Relaxed structures: Rb2Cs2Se3S3

Films of Rb2Cs2Se3S3 with (010) faces were cut to different thicknesses. Each has the bulk's composition, and bare surfaces. Indices refer to the conventional cell of the ordered crystal (Cm). The in-plane lattice was held at the bulk's, and all atoms relaxed.

The (010) surface of Rb2Cs2Se3S3 (Cm), 8.0 Å film, relaxed in PBE (GPAW):
20
Lattice="8.2793 -0.0002 0 -0.0195 10.9621 0 0 0 20.7487" pbc="T T F"
Se 2.83 3.506 6.629
S 6.964 7.481 7.006
Rb 3.961 6.409 8.175
Rb 8.108 4.62 8.285
Cs 1.475 0.731 8.413
Se 4.202 3.041 8.513
Cs 5.672 10.232 8.552
S 8.125 7.882 8.687
S 6.999 1.914 10.335
Se 2.776 8.993 10.33
Se 2.786 3.512 10.419
S 6.989 7.395 10.414
S 8.135 2.4 12.061
Cs 5.682 4.751 12.196
Se 4.193 8.522 12.236
Cs 1.465 6.212 12.335
Rb 8.098 10.101 12.464
Rb 3.971 0.928 12.574
S 6.974 2 13.743
Se 2.821 8.987 14.12

The (010) surface of Rb2Cs2Se3S3 (Cm), 11.9 Å film, relaxed in PBE (GPAW):
30
Lattice="8.2793 -0.0002 0 -0.0195 10.9621 0 0 0 24.7309" pbc="T T F"
Se 2.699 3.495 6.514
S 6.914 7.537 6.913
Rb 3.936 6.42 8.2
Se 4.138 3.031 8.337
Rb 8.046 4.652 8.264
Cs 1.459 0.752 8.482
Cs 5.693 10.269 8.541
S 8.071 7.9 8.604
Se 2.856 3.632 10.285
S 6.959 7.312 10.303
Se 2.895 9.086 10.485
S 7.071 1.784 10.659
Rb 3.976 1.08 12.365
S 8.246 2.205 12.365
Cs 5.756 4.691 12.365
Cs 1.503 6.262 12.365
Se 4.345 8.613 12.365
Rb 8.036 9.835 12.365
S 7.071 1.784 14.072
Se 2.895 9.086 14.246
Se 2.856 3.632 14.446
S 6.959 7.312 14.427
S 8.071 7.9 16.126
Cs 1.459 0.752 16.249
Cs 5.693 10.269 16.19
Se 4.138 3.031 16.394
Rb 8.046 4.652 16.467
Rb 3.936 6.42 16.53
S 6.914 7.537 17.818
Se 2.699 3.495 18.217

The (010) surface of Rb2Cs2Se3S3 (Cm), 15.9 Å film, relaxed in PBE (GPAW):
40
Lattice="8.2793 -0.0002 0 -0.0195 10.9621 0 0 0 28.713" pbc="T T F"
Se 2.74 3.49 6.53
S 6.926 7.547 6.925
Rb 3.954 6.41 8.182
Rb 8.066 4.666 8.269
Se 4.14 3.032 8.386
Cs 1.421 0.776 8.461
Cs 5.651 10.272 8.526
S 8.057 7.911 8.631
Se 2.823 3.654 10.305
S 6.925 7.309 10.315
Se 2.8 9.044 10.366
S 7.018 1.82 10.585
Se 4.288 8.631 12.213
S 8.214 2.21 12.282
Rb 3.954 1.108 12.388
Cs 5.757 4.705 12.364
Cs 1.496 6.269 12.393
Rb 7.989 9.834 12.4
S 7.073 1.769 13.997
Se 2.931 9.162 14.132
Se 2.941 3.681 14.581
S 7.063 7.25 14.716
Cs 1.505 0.788 16.32
Rb 7.999 4.353 16.313
Rb 3.945 6.589 16.325
Cs 5.747 10.186 16.349
S 8.205 7.691 16.431
Se 4.298 3.15 16.5
S 7.008 7.301 18.128
Se 2.81 3.563 18.347
S 6.935 1.828 18.398
Se 2.814 9.135 18.408
S 8.067 2.43 20.082
Cs 5.661 4.791 20.187
Cs 1.411 6.257 20.252
Se 4.131 8.513 20.327
Rb 8.056 10.147 20.444
Rb 3.963 0.929 20.531
S 6.935 2.066 21.788
Se 2.73 8.971 22.183
